Computed properties of TaMn4Cr (Amm2)

This crystal was modelled from VCr5 (Cmmm) by replacing V by Ta, then replacing 80% of the Cr by Mn in an ordered pattern.

PBEsol: plane-wave DFT, gave the structure
PET-OMat-S: machine-learned potential, relaxed for itself

Computing times, on virtual CPUs of a shared AMD EPYC server
Method | k-points | One run
PBEsol | 10×10×13 | 4 min on 2 CPUs
r2SCAN | 10×10×13 | 4.7 min on 2 CPUs
PET-OMat-S | n/a | under 1 s on 1 CPU
One run is the wall time to compute the 6-atom cell from scratch, at fixed geometry with those k-points, plus any analysis of its bands, orbitals and charges, which differs between methods.

The formation energy's elemental references include antiferromagnetic fcc Mn. The density of states is a broadened average over interpolated bands, and can be 20% or more from the value at the Fermi level itself. Bulk TaMn4Cr was computed with parallel spins. At its relaxed geometry under PBEsol, the lower of two antiparallel starts ends within 15 meV per magnetic atom, so the true order is left open.

The crystal is orthorhombic, Amm2 (No. 38), with a = 2.927 Å, b = 4.051 Å, c = 12.052 Å. Its sites are Ta 2a (0, 0, 0.0024); Mn 2b (1/2, 0, 0.4963), 2a (0, 0, 0.6686), 2b (1/2, 0, 0.1781), 2b (1/2, 0, 0.8281); Cr 2a (0, 0, 0.3265).

Property | PBEsol | PET-OMat-S
Formation energy (eV/atom) | 0.006 | −0.001
Spin moment per atom (μB) | 0.46 | n/a
Volume per atom (Å³) | 11.91 | 12.46
Bulk modulus (GPa) | n/a | 138
Density of states within 0.4 eV of E_F (states/eV per atom) | 1.11 | n/a

It has no band gap in PBEsol, and the states at the Fermi level are mainly Mn d. The hybrid HSE06 in a DFT program has no result, as its electronic state failed the program's own checks. The hybrid HSE12s in a DFT program has no result, as its electronic state failed the program's own checks.

At 0 K, PET-OMat-S finds no imaginary vibration in a supercell of 12 atoms. Its PBEsol energy of mixing from TaCr5 and TaMn5 in the Cmmm structure is −33 meV/atom.